Tl2WO4 (I-42m)

Tl2WO4 was derived from Rb2TeO4 (I-42m) by replacing Rb by Na, then replacing Te by W, then replacing Na by Tl.

Method
HSE06: hybrid DFT (our DFT code), gave the structure
r2SCAN: meta-GGA DFT (our DFT code), relaxed for itself
MACE-MPA-0: machine-learned potential, relaxed for itself
rMGGAC: meta-GGA DFT (VASP), at the HSE06 geometry

Computing times, on virtual CPUs of a shared AMD EPYC server
Method | k-points | One run
HSE06 (our DFT code) | 6×6×6 | 49 s on 4 CPUs
r2SCAN (our DFT code) | 6×6×6 | 47 s on 1 CPU
r2SCAN (our DFT code, second run) | 6×6×6 | 31 s on 1 CPU
rMGGAC (VASP) | 6×6×6 | not given
HSE12 (our DFT code) | 3×3×3 | 53 s on 1 CPU
HSE06+BSE (VASP) | 5×5×5 | not given
MACE-MPA-0 | n/a | under 1 s on 1 CPU
One run is the wall time to compute the 7-atom cell from scratch, at fixed geometry with those k-points, plus any analysis of its bands, orbitals and charges, which differs between methods. Semilocal runs correct the energies, forces and stresses of HSE12 (our DFT code) for a coarse k-mesh, and a single run's time leaves them out. The time of a method with +BSE in its name includes its semilocal bands and screening, but not the run whose gap it borrows.

Spin-orbit coupling is left out of the properties listed below, though the crystal holds Tl and W. rMGGAC is the meta-GGA MGGAC with a revised correlation, which also depends on the kinetic energy density.

Properties
Property | HSE06 | r2SCAN | MACE-MPA-0 | rMGGAC
Band gap (eV) | 3.42 | 2.44 | n/a | 2.69
Formation energy (eV/atom) | −1.569 | −1.681 | n/a | n/a
Volume per atom (Å³) | 27.96 | 26.53 | 28.50 | n/a
Harmonic-mean electron mass (m_e) | n/a | 0.598 | n/a | 0.611
Harmonic-mean hole mass (m_e) | n/a | 0.90 | n/a | 0.95
Highest TO phonon at Γ (cm⁻¹) | 948 | 925 | 862 | n/a

In HSE06 the gap is indirect. mBJ in the program VASP has no result, as it failed a test of convergence. Excitons were added by the Bethe-Salpeter equation (HSE06+BSE, in VASP), on r2SCAN bands moved rigidly to the gap of HSE06. In tests, such excitons' binding energies lay 10 to 90% above those of published calculations. The ions are held still. In a polar crystal their screening weakens the real binding, at times severalfold if it is well under 1 eV. The equation's k-mesh and limited bands can put its refractive index 5% off, or 10% near the absorption edge. HSE06's gap is often 1 to 3 eV too narrow in a wide-gap crystal, and about 1 eV in a thin film, which puts the excitons too low by as much, and an index up to 15% too high. In HSE06+BSE, the lowest direct exciton's binding energy is 1.05 eV, the lowest bright exciton's energy is 3.45 eV and the mean refractive index at 589 nm is 2.04. The binding energy counts from the smallest direct gap, and that exciton is bright.

Stability
At 0 K, HSE06 finds a vibration that is very soft or unstable, though local-orbital PBEsol in the program SIESTA finds no imaginary vibration at the zone centre.

Structure
data_Tl2WO4
_symmetry_space_group_name_H-M 'I-42m'
_symmetry_Int_Tables_number 121
_cell_length_a 6.531
_cell_length_b 6.531
_cell_length_c 9.175
_cell_angle_alpha 90
_cell_angle_beta 90
_cell_angle_gamma 90
loop_
_atom_site_label
_atom_site_fract_x
_atom_site_fract_y
_atom_site_fract_z
O1 0.1575 0.1575 0.111
Tl1 0 0.5 0.25
W1 0 0 0

Tl has 4 O at 2.77 Å; W has 4 O at 1.78 Å.